Relaxed structures: Ca2PtAu

Films of Ca2PtAu with (010) faces were cut to different thicknesses. Each has the bulk's composition, and bare surfaces. Indices refer to the conventional cell of the ordered crystal (Amm2). The in-plane lattice was held at the bulk's, and all atoms relaxed.

Ca2PtAu (Amm2), relaxed in r2SCAN+D3(BJ)-ATM:
{"group": "Amm2", "cell": {"a": 4.462, "b": 3.922, "c": 10.743}, "sites": [["Au", "2b", 0.5, 0, 0.562], ["Ca", "2a", 0, 0, 0.9994], ["Ca", "2b", 0.5, 0, 0.2814], ["Pt", "2a", 0, 0, 0.7208]]}

The (010) surface of Ca2PtAu (Amm2), 3.9 Å film, relaxed in r2SCAN:
8
Lattice="10.7847 0 0 0 4.4777 0 0 0 14.9474" pbc="T T F"
Ca 2.043 2.239 6.088
Ca 5.814 0 6.474
Au 9.989 2.239 7.039
Pt 3.038 0 7.461
Pt 8.43 0 7.487
Au 4.597 2.239 7.908
Ca 0.421 0 8.474
Ca 7.436 2.239 8.86

The (010) surface of Ca2PtAu (Amm2), 3.9 Å film, relaxed in PBEsol:
8
Lattice="10.694 0 0 0 4.4616 0 0 0 14.9474" pbc="T T F"
Ca 1.971 2.231 6.084
Ca 5.821 0 6.481
Au 9.881 2.231 7.131
Pt 3.034 0 7.391
Pt 8.381 0 7.557
Au 4.534 2.231 7.817
Ca 0.474 0 8.466
Ca 7.318 2.231 8.863

The (010) surface of Ca2PtAu (Amm2), 3.9 Å film, relaxed in r2SCAN+D3(BJ)-ATM:
8
Lattice="10.7421 0 0 0 4.463 0 0 0 14.9474" pbc="T T F"
Ca 2.035 2.231 6.084
Ca 5.789 0 6.467
Au 9.951 2.231 7.03
Pt 3.025 0 7.467
Pt 8.396 0 7.48
Au 4.58 2.231 7.918
Ca 0.418 0 8.48
Ca 7.407 2.231 8.863

The (010) surface of Ca2PtAu (Amm2), 5.8 Å film, relaxed in r2SCAN:
12
Lattice="10.7847 0 0 0 4.4777 0 0 0 16.8948" pbc="T T F"
Au 10.063 2.239 6.435
Ca 5.656 0 6.581
Pt 8.393 0 6.562
Ca 2.197 2.239 6.664
Pt 3.037 0 8.447
Ca 10.62 0 8.447
Au 4.716 2.239 8.447
Ca 7.838 2.239 8.447
Ca 2.197 2.239 10.231
Ca 5.656 0 10.314
Pt 8.393 0 10.333
Au 10.063 2.239 10.46

The (010) surface of Ca2PtAu (Amm2), 5.8 Å film, relaxed in PBEsol:
12
Lattice="10.694 0 0 0 4.4616 0 0 0 16.8948" pbc="T T F"
Au 9.955 2.231 6.456
Ca 5.617 0 6.606
Pt 8.341 0 6.592
Ca 2.167 2.231 6.682
Pt 3.017 0 8.447
Ca 10.544 0 8.447
Au 4.671 2.231 8.447
Ca 7.771 2.231 8.447
Ca 2.167 2.231 10.213
Ca 5.617 0 10.289
Pt 8.341 0 10.303
Au 9.955 2.231 10.439

The (010) surface of Ca2PtAu (Amm2), 5.8 Å film, relaxed in r2SCAN+D3(BJ)-ATM:
12
Lattice="10.7421 0 0 0 4.463 0 0 0 16.8948" pbc="T T F"
Au 10.025 2.231 6.438
Ca 5.63 0 6.578
Pt 8.36 0 6.566
Ca 2.189 2.231 6.662
Pt 3.02 0 8.447
Ca 10.586 0 8.447
Au 4.7 2.231 8.447
Ca 7.803 2.231 8.447
Ca 2.189 2.231 10.233
Ca 5.63 0 10.316
Pt 8.36 0 10.329
Au 10.025 2.231 10.456

The (010) surface of Ca2PtAu (Amm2), 7.8 Å film, relaxed in r2SCAN:
16
Lattice="10.7847 0 0 0 4.4777 0 0 0 18.8423" pbc="T T F"
Ca 5.658 0 6.481
Ca 2.178 2.239 6.486
Au 10.032 2.239 6.546
Pt 8.393 0 6.832
Pt 3.035 0 8.125
Au 4.725 2.239 8.217
Ca 10.749 0 8.46
Ca 7.781 2.239 8.568
Ca 2.389 2.239 10.275
Ca 5.357 0 10.382
Au 10.117 2.239 10.625
Pt 8.427 0 10.717
Pt 3.001 0 12.01
Au 4.64 2.239 12.296
Ca 0.266 0 12.362
Ca 7.571 2.239 12.356

The (010) surface of Ca2PtAu (Amm2), 7.8 Å film, relaxed in PBEsol:
16
Lattice="10.694 0 0 0 4.4616 0 0 0 18.8423" pbc="T T F"
Ca 5.634 0 6.514
Ca 2.134 2.231 6.523
Au 9.916 2.231 6.619
Pt 8.341 0 6.912
Pt 3.025 0 8.129
Au 4.68 2.231 8.197
Ca 10.671 0 8.517
Ca 7.709 2.231 8.622
Ca 2.362 2.231 10.221
Ca 5.324 0 10.325
Au 10.027 2.231 10.646
Pt 8.372 0 10.713
Pt 2.994 0 11.93
Au 4.569 2.231 12.223
Ca 0.287 0 12.329
Ca 7.481 2.231 12.32

The (010) surface of Ca2PtAu (Amm2), 7.8 Å film, relaxed in r2SCAN+D3(BJ)-ATM:
16
Lattice="10.7421 0 0 0 4.463 0 0 0 18.8423" pbc="T T F"
Ca 5.634 0 6.484
Ca 2.17 2.231 6.49
Au 9.994 2.231 6.562
Pt 8.357 0 6.852
Pt 3.019 0 8.136
Au 4.711 2.231 8.224
Ca 10.714 0 8.471
Ca 7.746 2.231 8.58
Ca 2.375 2.231 10.263
Ca 5.343 0 10.372
Au 10.082 2.231 10.618
Pt 8.39 0 10.706
Pt 2.986 0 11.991
Au 4.622 2.231 12.28
Ca 0.263 0 12.359
Ca 7.541 2.231 12.352
